Pb2Ge2S3Se (R-3m)

Pb2Ge2S3Se was built from Pb2Sn2S3Se (R-3m; itself made from Pb4S3Se by substitution) by replacing Sn by Ge.

Method
Our DFT code relaxed the cell in r2SCAN, with our DFT code's soft PAW datasets, plane waves to 500 eV, Gaussian smearing of 0.02 eV. That geometry also served for the hybrid HSE06 (our DFT code). A copy was also relaxed with PBEsol (our DFT code).

Computing times, on virtual CPUs of a shared AMD EPYC server
Method | k-points | One run
r2SCAN (our DFT code) | 7×7×7 | 69 s on 1 CPU
r2SCAN (VASP) | 7×7×7 | not given
PBEsol (our DFT code) | 7×7×7 | 38 s on 1 CPU
MS2 (VASP) | 7×7×7 | not given
HSE06 (our DFT code) | 4×4×4 | 44 s on 2 CPUs
HISS+SOC (our DFT code) | 4×4×4 | 2.1 min on 6 CPUs
One run is the wall time to compute the 8-atom cell from scratch, at fixed geometry with those k-points, plus any analysis of its bands, orbitals and charges, which differs between methods.

A machine-learned potential finds that this structure, once disturbed, distorts and gains at least 14 meV per atom. Spin-orbit coupling is left out of the properties listed below, though the crystal holds Pb. The formation energy's elemental references include the S8 molecule.

Structure
The crystal is trigonal (R-3m). Its primitive cell in JSON:
{"lattice_angstrom": [[-2.025, 3.5073, 0.0], [2.025, 3.5073, 0.0], [-2.025, -1.1691, -13.3616]], "species": ["S", "S", "S", "Se", "Ge", "Ge", "Pb", "Pb"], "fractional": [[0.2569, 0.4862, 0.2294], [0.5, 0.0, 0.5], [0.7431, 0.5138, 0.7706], [0.0, 0.0, 0.0], [0.3731, 0.2537, 0.8806], [0.6269, 0.7463, 0.1194], [0.8783, 0.2434, 0.365], [0.1217, 0.7566, 0.635]]}

Properties
Property | r2SCAN | HSE06 | PBEsol
Band gap (eV) | 0.27 | 0.46 | 0.00
Formation energy (eV/atom) | −0.394 | n/a | −0.392
Volume per atom (Å³) | 23.72 | n/a | 22.87
Bulk modulus (GPa) | n/a | n/a | 63

The r2SCAN gap is so narrow that the bands may be crossed or inverted. AK13 in the program VASP disagrees on the band gap, giving 1.01 eV.

Stability
The polar vibrations of monochalcogenides of Ge, Sn or Pb are sensitive to the pseudopotential, the basis and, with a narrow gap or none, the k-mesh. Under one functional, two programs can differ on them by tens of cm⁻¹, and even on whether the cell is stable, so a difference between methods needn't come from the functional. At 0 K, PBEsol finds it unstable, with imaginary vibration at the zone centre (down to 66i cm⁻¹).